Relaxed structures: SrSnN

In SrSnN, every N atom was replaced by C or P. Each began in the structure of SrSnN, and the atoms and the lattice relaxed within its symmetry.

SrSnN (P4/nmm), relaxed in PBEsol (our DFT code):
{"group": "P4/nmm", "origin": 2, "cell": {"a": 3.964, "c": 7.876}, "sites": [["N", "2c", 0.25, 0.25, 0.1645], ["Sn", "2c", 0.25, 0.25, 0.425], ["Sr", "2c", 0.25, 0.25, 0.8505]]}

SrSnN (P4/nmm), relaxed in rVV10 (Quantum ESPRESSO):
{"group": "P4/nmm", "origin": 2, "cell": {"a": 4.039, "c": 8.017}, "sites": [["N", "2c", 0.25, 0.25, 0.1636], ["Sn", "2c", 0.25, 0.25, 0.4244], ["Sr", "2c", 0.25, 0.25, 0.8516]]}

SrSnN (P4/nmm), relaxed in r2SCAN+rVV10 (VASP):
{"group": "P4/nmm", "origin": 2, "cell": {"a": 3.988, "c": 7.906}, "sites": [["N", "2c", 0.25, 0.25, 0.1666], ["Sn", "2c", 0.25, 0.25, 0.4264], ["Sr", "2c", 0.25, 0.25, 0.8502]]}

SrSnN (P4/nmm), relaxed in TM (VASP):
{"group": "P4/nmm", "origin": 2, "cell": {"a": 3.961, "c": 7.93}, "sites": [["N", "2c", 0.25, 0.25, 0.1662], ["Sn", "2c", 0.25, 0.25, 0.4264], ["Sr", "2c", 0.25, 0.25, 0.8482]]}

SrSnN (P4/nmm), relaxed in HSE06 (our DFT code):
{"group": "P4/nmm", "origin": 2, "cell": {"a": 3.996, "c": 7.894}, "sites": [["N", "2c", 0.25, 0.25, 0.1672], ["Sn", "2c", 0.25, 0.25, 0.4258], ["Sr", "2c", 0.25, 0.25, 0.8514]]}

SrSnN (P4/nmm), relaxed in HSE12s (our DFT code):
{"group": "P4/nmm", "origin": 2, "cell": {"a": 3.984, "c": 7.88}, "sites": [["N", "2c", 0.25, 0.25, 0.1678], ["Sn", "2c", 0.25, 0.25, 0.4258], ["Sr", "2c", 0.25, 0.25, 0.8518]]}

SrSnN (P4/nmm), relaxed in optB88-vdW (CP2K):
{"group": "P4/nmm", "origin": 2, "cell": {"a": 4.061, "c": 8.033}, "sites": [["N", "2c", 0.25, 0.25, 0.1637], ["Sn", "2c", 0.25, 0.25, 0.4246], ["Sr", "2c", 0.25, 0.25, 0.8527]]}

SrSnC (P4/nmm), relaxed in PBEsol (our DFT code):
{"group": "P4/nmm", "origin": 2, "cell": {"a": 4.001, "c": 8.354}, "sites": [["C", "2c", 0.25, 0.25, 0.171], ["Sn", "2c", 0.25, 0.25, 0.4156], ["Sr", "2c", 0.25, 0.25, 0.848]]}

SrSnC (P4/nmm), relaxed in rVV10 (Quantum ESPRESSO):
{"group": "P4/nmm", "origin": 2, "cell": {"a": 4.091, "c": 8.481}, "sites": [["C", "2c", 0.25, 0.25, 0.1694], ["Sn", "2c", 0.25, 0.25, 0.4133], ["Sr", "2c", 0.25, 0.25, 0.8491]]}

SrSnC (P4/nmm), relaxed in r2SCAN+rVV10 (VASP):
{"group": "P4/nmm", "origin": 2, "cell": {"a": 4.049, "c": 8.379}, "sites": [["C", "2c", 0.25, 0.25, 0.1724], ["Sn", "2c", 0.25, 0.25, 0.4155], ["Sr", "2c", 0.25, 0.25, 0.8472]]}

SrSnC (P4/nmm), relaxed in TM (VASP):
{"group": "P4/nmm", "origin": 2, "cell": {"a": 4.015, "c": 8.384}, "sites": [["C", "2c", 0.25, 0.25, 0.17], ["Sn", "2c", 0.25, 0.25, 0.4141], ["Sr", "2c", 0.25, 0.25, 0.8452]]}

SrSnC (P4/nmm), relaxed in HSE06 (our DFT code):
{"group": "P4/nmm", "origin": 2, "cell": {"a": 4.07, "c": 8.424}, "sites": [["C", "2c", 0.25, 0.25, 0.1731], ["Sn", "2c", 0.25, 0.25, 0.4122], ["Sr", "2c", 0.25, 0.25, 0.8488]]}

SrSnC (P4/nmm), relaxed in HSE12s (our DFT code):
{"group": "P4/nmm", "origin": 2, "cell": {"a": 4.066, "c": 8.414}, "sites": [["C", "2c", 0.25, 0.25, 0.1735], ["Sn", "2c", 0.25, 0.25, 0.4124], ["Sr", "2c", 0.25, 0.25, 0.8491]]}

SrSnC (P4/nmm), relaxed in optB88-vdW (CP2K):
{"group": "P4/nmm", "origin": 2, "cell": {"a": 4.131, "c": 8.488}, "sites": [["C", "2c", 0.25, 0.25, 0.1684], ["Sn", "2c", 0.25, 0.25, 0.4111], ["Sr", "2c", 0.25, 0.25, 0.8504]]}

SrSnP (P4/nmm), relaxed in rVV10 (Quantum ESPRESSO):
{"group": "P4/nmm", "origin": 2, "cell": {"a": 4.402, "c": 9.044}, "sites": [["P", "2c", 0.25, 0.25, 0.172], ["Sn", "2c", 0.25, 0.25, 0.4485], ["Sr", "2c", 0.25, 0.25, 0.8347]]}

SrSnP (P4/nmm), relaxed in r2SCAN+rVV10 (VASP):
{"group": "P4/nmm", "origin": 2, "cell": {"a": 4.361, "c": 8.943}, "sites": [["P", "2c", 0.25, 0.25, 0.1737], ["Sn", "2c", 0.25, 0.25, 0.4481], ["Sr", "2c", 0.25, 0.25, 0.8326]]}

SrSnP (P4/nmm), relaxed in TM (VASP):
{"group": "P4/nmm", "origin": 2, "cell": {"a": 4.332, "c": 8.908}, "sites": [["P", "2c", 0.25, 0.25, 0.1719], ["Sn", "2c", 0.25, 0.25, 0.4477], ["Sr", "2c", 0.25, 0.25, 0.8301]]}

SrSnP (P4/nmm), relaxed in HSE06 (our DFT code):
{"group": "P4/nmm", "origin": 2, "cell": {"a": 4.359, "c": 9.013}, "sites": [["P", "2c", 0.25, 0.25, 0.1748], ["Sn", "2c", 0.25, 0.25, 0.4472], ["Sr", "2c", 0.25, 0.25, 0.8344]]}

SrSnP (P4/nmm), relaxed in HSE12s (our DFT code):
{"group": "P4/nmm", "origin": 2, "cell": {"a": 4.359, "c": 9.01}, "sites": [["P", "2c", 0.25, 0.25, 0.1752], ["Sn", "2c", 0.25, 0.25, 0.4472], ["Sr", "2c", 0.25, 0.25, 0.8347]]}

SrSnC (P4/nmm), held on the lattice of SrSnN, relaxed in r2SCAN (our DFT code):
{"group": "P4/nmm", "origin": 2, "cell": {"a": 4.007, "c": 7.907}, "sites": [["C", "2c", 0.25, 0.25, 0.1685], ["Sn", "2c", 0.25, 0.25, 0.4223], ["Sr", "2c", 0.25, 0.25, 0.8442]]}

SrSnC (P4/nmm), held on the lattice of SrSnN, relaxed in PBEsol (our DFT code):
{"group": "P4/nmm", "origin": 2, "cell": {"a": 3.964, "c": 7.876}, "sites": [["C", "2c", 0.25, 0.25, 0.1666], ["Sn", "2c", 0.25, 0.25, 0.4225], ["Sr", "2c", 0.25, 0.25, 0.8439]]}

SrSnC (P4/nmm), held on the lattice of SrSnN, relaxed in rVV10 (Quantum ESPRESSO):
{"group": "P4/nmm", "origin": 2, "cell": {"a": 4.038, "c": 8.019}, "sites": [["C", "2c", 0.25, 0.25, 0.1663], ["Sn", "2c", 0.25, 0.25, 0.4209], ["Sr", "2c", 0.25, 0.25, 0.8449]]}

SrSnC (P4/nmm), held on the lattice of SrSnN, relaxed in r2SCAN+rVV10 (VASP):
{"group": "P4/nmm", "origin": 2, "cell": {"a": 3.988, "c": 7.906}, "sites": [["C", "2c", 0.25, 0.25, 0.1685], ["Sn", "2c", 0.25, 0.25, 0.4226], ["Sr", "2c", 0.25, 0.25, 0.844]]}

SrSnC (P4/nmm), held on the lattice of SrSnN, relaxed in TM (VASP):
{"group": "P4/nmm", "origin": 2, "cell": {"a": 3.961, "c": 7.931}, "sites": [["C", "2c", 0.25, 0.25, 0.1679], ["Sn", "2c", 0.25, 0.25, 0.4234], ["Sr", "2c", 0.25, 0.25, 0.8422]]}

SrSnC (P4/nmm), held on the lattice of SrSnN, relaxed in HSE06 (our DFT code):
{"group": "P4/nmm", "origin": 2, "cell": {"a": 3.996, "c": 7.892}, "sites": [["C", "2c", 0.25, 0.25, 0.1692], ["Sn", "2c", 0.25, 0.25, 0.4208], ["Sr", "2c", 0.25, 0.25, 0.845]]}

SrSnC (P4/nmm), held on the lattice of SrSnN, relaxed in HSE12s (our DFT code):
{"group": "P4/nmm", "origin": 2, "cell": {"a": 3.984, "c": 7.882}, "sites": [["C", "2c", 0.25, 0.25, 0.1696], ["Sn", "2c", 0.25, 0.25, 0.4211], ["Sr", "2c", 0.25, 0.25, 0.8454]]}

SrSnC (P4/nmm), held on the lattice of SrSnN, relaxed in optB88-vdW (CP2K):
{"group": "P4/nmm", "origin": 2, "cell": {"a": 4.06, "c": 8.035}, "sites": [["C", "2c", 0.25, 0.25, 0.1663], ["Sn", "2c", 0.25, 0.25, 0.4197], ["Sr", "2c", 0.25, 0.25, 0.8461]]}
